Crystal record: AlPbSb (P-3m1)

This crystal was modelled from GaGeSb (P-3m1) by replacing Ga by Al, then replacing Ge by Pb.

r2SCAN: meta-GGA DFT (VASP), gave the structure
PBEsol: plane-wave DFT (GPAW), relaxed for itself
MACE-MPA-0: machine-learned potential, relaxed for itself
BLYP: plane-wave DFT (VASP), relaxed for itself

Computing times, on virtual CPUs of a shared Intel Xeon server
Method | k-points | One run
r2SCAN (VASP) | 10×10×4 | not given
r2SCAN (GPAW) | 10×10×4 | 3.2 min on 8 CPUs
PBEsol (GPAW) | 10×10×4 | 3.4 min on 2 CPUs
BLYP (VASP) | 10×10×4 | not given
r2SCAN+rVV10 (VASP) | 10×10×4 | not given
HSE06 (VASP) | 10×10×4 | not given
MACE-MPA-0 | n/a | under 1 s on 1 CPU
One run is the wall time to compute the 6-atom cell from scratch, at fixed geometry with those k-points, plus any analysis of its bands, orbitals and charges, which differs between methods. HSE06 (VASP) takes its exact exchange from every second k-point along each axis.

A machine-learned potential finds that this structure, once disturbed, distorts and gains at least 51 meV per atom. The density of states is a broadened average over interpolated bands, and can be 20% or more from the value at the Fermi level itself.

Formation energy (eV/atom): r2SCAN gives 0.058, PBEsol gives 0.169, MACE-MPA-0 gives 0.086, BLYP gives −0.099
Volume per atom (Å³): r2SCAN gives 33.87, PBEsol gives 33.20, MACE-MPA-0 gives 34.43, BLYP gives 37.24
Bulk modulus (GPa): MACE-MPA-0 gives 41
Density of states at E_F (states/eV per atom): r2SCAN gives 0.16, PBEsol gives 0.18, BLYP gives 0.22

It has no band gap in r2SCAN. It has none in HSE06 either. TM in the program VASP has no result, as its relaxation didn't settle in 14 steps.

At 0 K, MACE-MPA-0 finds a vibration that is very soft or unstable. In r2SCAN it is unstable against its elements.

data_AlPbSb
_symmetry_space_group_name_H-M 'P-3m1'
_symmetry_Int_Tables_number 164
_cell_length_a 4.529
_cell_length_b 4.529
_cell_length_c 11.439
_cell_angle_alpha 90
_cell_angle_beta 90
_cell_angle_gamma 120
loop_
_atom_site_label
_atom_site_fract_x
_atom_site_fract_y
_atom_site_fract_z
Al1 0 0 0.1134
Pb1 0.3333 0.6667 0.4444
Sb1 0.3333 0.6667 0.1881